Computed properties of CrRu2 (P63/mmc)

The starting structure is a calculated one from the Alexandria database (agm003197091).

Method
GPAW relaxed the cell in PBEsol, with GPAW's PBE PAW data sets, plane waves to 550 eV, Gaussian smearing of 0.1 eV. A copy was also relaxed with the machine-learned potential PET-OMat-S.

Computing times, on virtual CPUs of a shared Intel Xeon server
Method | k-points | One run
PBEsol (GPAW) | 11×11×8 | 2.2 min on 4 CPUs
MVS (VASP) | 11×11×8 | not given
r2SCAN (VASP) | 11×11×8 | not given
PET-OMat-S | n/a | under 1 s on 1 CPU
PBEsol+DMFT (w2dynamics) | 10×10×6 | not given
One run is the wall time to compute the 6-atom cell from scratch, at fixed geometry with those k-points, plus any analysis of its bands, orbitals and charges, which differs between methods. DMFT's k-points and times are for primitive cells, which can have fewer atoms, and one run covers its bands and all the iterations of its loop.

The properties listed below are for a state with no moment on Cr. The density of states is a broadened average over interpolated bands, and can be 20% or more from the value at the Fermi level itself.

Properties
Method | Formation energy (eV/atom) | Volume per atom (Å³) | Bulk modulus (GPa) | Density of states at E_F (states/eV per atom)
PBEsol | n/a | 12.78 | n/a | 0.76
PET-OMat-S | 0.079 | 13.23 | 271 | n/a

It has no band gap in PBEsol, and the states at the Fermi level are mainly Cr d and Ru d. Dynamical mean-field theory (PBEsol+DMFT in w2dynamics; U = 4.5 eV and J = 0.7 eV on Cr d; U = 4.7 eV and J = 0.62 eV on Ru d) describes the paramagnet at 600 K. Such results depend on U and J. The paramagnet is a Fermi liquid. It has a mass enhancement of 1.3 and no large unscreened d moment.

Stability
At 0 K, PET-OMat-S finds no imaginary vibration in a supercell of 48 atoms.

Structure
{"space_group": "P63/mmc (No. 194)", "abc_angstrom": [4.112, 4.112, 5.237], "angles": [90, 90, 120], "sites": [["Cr", "2c", 0.3333, 0.6667, 0.25], ["Ru", "2a", 0, 0, 0], ["Ru", "2d", 0.6667, 0.3333, 0.25]]}